Relaxed structures: CrMoNi6

In CrMoNi6, every Ni atom was replaced by Ru or Au. Each began in the structure of CrMoNi6, and the atoms and the lattice relaxed within its symmetry.

CrMoNi6 (Pmm2), spin-polarized, relaxed in PBE (VASP):
{"group": "Pmm2", "cell": {"a": 4.162, "b": 5.026, "c": 4.405}, "sites": [["Cr", "1d", 0.5, 0.5, 0.6557], ["Mo", "1a", 0, 0, 0.3422], ["Ni", "1b", 0, 0.5, 0.3372], ["Ni", "1c", 0.5, 0, 0.6687], ["Ni", "2g", 0, 0.254, 0.837], ["Ni", "2h", 0.5, 0.2536, 0.1611]]}

CrMoRu6 (Pmm2), held on the lattice of CrMoNi6, relaxed in PBE (VASP):
{"group": "Pmm2", "cell": {"a": 4.162, "b": 5.026, "c": 4.405}, "sites": [["Cr", "1d", 0.5, 0.5, 0.6629], ["Mo", "1a", 0, 0, 0.3335], ["Ru", "1b", 0, 0.5, 0.3411], ["Ru", "1c", 0.5, 0, 0.6694], ["Ru", "2g", 0, 0.2552, 0.8324], ["Ru", "2h", 0.5, 0.2552, 0.1642]]}
